Relaxed structures: Mo2S3Se

Biaxial strain was applied to Mo2S3Se in the (0001) plane. Positive strain is tensile. The atoms and the rest of the lattice relaxed, so that the only stress is the imposed one.

Mo2S3Se (P3m1), -3% biaxial strain in the (0001) plane, relaxed in PBE+D3(BJ) (VASP):
{"group": "P3m1", "cell": {"a": 3.083, "c": 12.368}, "sites": [["Mo", "1b", "1/3", "2/3", 0.2525], ["Mo", "1c", "2/3", "1/3", 0.7424], ["S", "1b", "1/3", "2/3", 0.615], ["S", "1c", "2/3", "1/3", 0.1242], ["S", "1c", "2/3", "1/3", 0.381], ["Se", "1b", "1/3", "2/3", 0.8849]]}

Mo2S3Se (P3m1), -1.5% biaxial strain in the (0001) plane, relaxed in PBE+D3(BJ) (VASP):
{"group": "P3m1", "cell": {"a": 3.131, "c": 12.297}, "sites": [["Mo", "1b", "1/3", "2/3", 0.2525], ["Mo", "1c", "2/3", "1/3", 0.7424], ["S", "1b", "1/3", "2/3", 0.6157], ["S", "1c", "2/3", "1/3", 0.1248], ["S", "1c", "2/3", "1/3", 0.3804], ["Se", "1b", "1/3", "2/3", 0.8842]]}

Mo2S3Se (P3m1), +1.5% biaxial strain in the (0001) plane, relaxed in PBE+D3(BJ) (VASP):
{"group": "P3m1", "cell": {"a": 3.226, "c": 12.167}, "sites": [["Mo", "1b", "1/3", "2/3", 0.2524], ["Mo", "1c", "2/3", "1/3", 0.7425], ["S", "1b", "1/3", "2/3", 0.6172], ["S", "1c", "2/3", "1/3", 0.1259], ["S", "1c", "2/3", "1/3", 0.3791], ["Se", "1b", "1/3", "2/3", 0.8828]]}

Mo2S3Se (P3m1), +3% biaxial strain in the (0001) plane, relaxed in PBE+D3(BJ) (VASP):
{"group": "P3m1", "cell": {"a": 3.274, "c": 12.106}, "sites": [["Mo", "1b", "1/3", "2/3", 0.2524], ["Mo", "1c", "2/3", "1/3", 0.7426], ["S", "1b", "1/3", "2/3", 0.6179], ["S", "1c", "2/3", "1/3", 0.1265], ["S", "1c", "2/3", "1/3", 0.3785], ["Se", "1b", "1/3", "2/3", 0.8822]]}

Mo2S3Se (P3m1), +3% biaxial strain in the (0001) plane, other dimensions held, relaxed in PBE+D3(BJ) (VASP):
{"group": "P3m1", "cell": {"a": 3.274, "c": 12.234}, "sites": [["Mo", "1b", "1/3", "2/3", 0.2523], ["Mo", "1c", "2/3", "1/3", 0.7427], ["S", "1b", "1/3", "2/3", 0.6192], ["S", "1c", "2/3", "1/3", 0.1276], ["S", "1c", "2/3", "1/3", 0.3772], ["Se", "1b", "1/3", "2/3", 0.881]]}
